In3Ga3Te5Se (Pm)

This crystal was modelled from InGaTe2 (P2/m; itself made from InTe by substitution) by replacing 16.7% of the Te by Se in an ordered pattern.

Method
PBE: plane-wave DFT (VASP), gave the structure
SevenNet-l3i5: machine-learned potential, relaxed for itself

Computing times, on virtual CPUs of a shared server
Method | k-points | One run
PBE (VASP) | 4×7×3 | 3.1 min on 2 CPUs
TPSS (VASP) | 4×7×3 | 3.6 min on 8 CPUs
SevenNet-l3i5 | n/a | under 1 s on 1 CPU
One run is the wall time to compute the 12-atom cell from scratch, at fixed geometry with those k-points, plus any analysis of its bands, orbitals and charges, which differs between methods.

The density of states is a broadened average over interpolated bands, and can be 20% or more from the value at the Fermi level itself.

Structure
data_In3Ga3Te5Se
_symmetry_space_group_name_H-M 'Pm'
_symmetry_Int_Tables_number 6
_cell_length_a 7.343
_cell_length_b 4.364
_cell_length_c 10.419
_cell_angle_alpha 90
_cell_angle_beta 90.64
_cell_angle_gamma 90
loop_
_atom_site_label
_atom_site_fract_x
_atom_site_fract_y
_atom_site_fract_z
Ga1 0.0118 0 0.0064
Ga2 0.1678 0.5 0.3358
Ga3 0.8313 0.5 0.662
In1 0.3321 0 0.6734
In2 0.49 0.5 0.0092
In3 0.656 0 0.322
Se1 0.33 0 0.1639
Te1 0.501 0.5 0.4979
Te2 0.6791 0 0.8315
Te3 0.8448 0.5 0.1632
Te4 0.0006 0 0.4977
Te5 0.1554 0.5 0.8371

Stability
At 0 K, SevenNet-l3i5 finds no imaginary vibration in a supercell of 24 atoms. Its PBE energy of mixing from InGaTe2 and InGaSe2 in the P2/m structure is +10 meV/atom.

Properties
Property | Method and value
Formation energy (eV/atom) | PBE gives −0.263, SevenNet-l3i5 gives −0.274
Volume per atom (Å³) | PBE gives 27.82, SevenNet-l3i5 gives 28.19
Bulk modulus (GPa) | SevenNet-l3i5 gives 39
Density of states within 0.4 eV of E_F (states/eV per atom) | PBE gives 0.43

It has no band gap in PBE.